Relaxed structures: Na2ClBr

One point defect at a time was put into Na2ClBr: Cl vacancy; Na interstitial. The perfect cell has 28 atoms. Its lattice was held, and the atoms relaxed.

Na2ClBr (R-3m), relaxed in PBE (GPAW):
{"group": "R-3m", "cell": {"a": 4.142, "c": 20.309}, "sites": [["Br", "3b", 0, 0, 0.5], ["Cl", "3a", 0, 0, 0], ["Na", "6c", 0, 0, 0.2542]]}

A neutral Cl vacancy in Na2ClBr (R-3m), 28-atom cell, spin-polarized, relaxed in PBE (GPAW):
{"group": "R-3", "cell": {"a": 10.958, "c": 20.309}, "sites": [["Br", "3b", 0, 0, 0.5], ["Br", "18f", 0.0483, 0.8106, 0.166], ["Cl", "18f", 0.0466, 0.8095, 0.6668], ["Na", "6c", 0, 0, 0.2539], ["Na", "18f", 0.0469, 0.8092, 0.4124], ["Na", "18f", 0.0486, 0.8076, 0.9207]]}

A neutral Na interstitial in Na2ClBr (R-3m), 28-atom cell, relaxed in PBE (GPAW):
{"group": "R3", "cell": {"a": 10.958, "c": 20.309}, "sites": [["Br", "3a", 0, 0, 0.5031], ["Br", "9b", 0.0553, 0.8177, 0.1638], ["Br", "9b", 0.137, 0.4206, 0.4975], ["Cl", "3a", 0, 0, 0.0065], ["Cl", "9b", 0.0441, 0.8073, 0.6665], ["Cl", "9b", 0.1416, 0.4367, 0.001], ["Na", "3a", 0, 0, 0.2528], ["Na", "3a", 0, 0, 0.7307], ["Na", "3a", 0, 0, 0.8819], ["Na", "9b", 0.0411, 0.8104, 0.4141], ["Na", "9b", 0.0473, 0.6035, 0.5928], ["Na", "9b", 0.1415, 0.4288, 0.2547], ["Na", "9b", 0.1445, 0.4256, 0.7432]]}
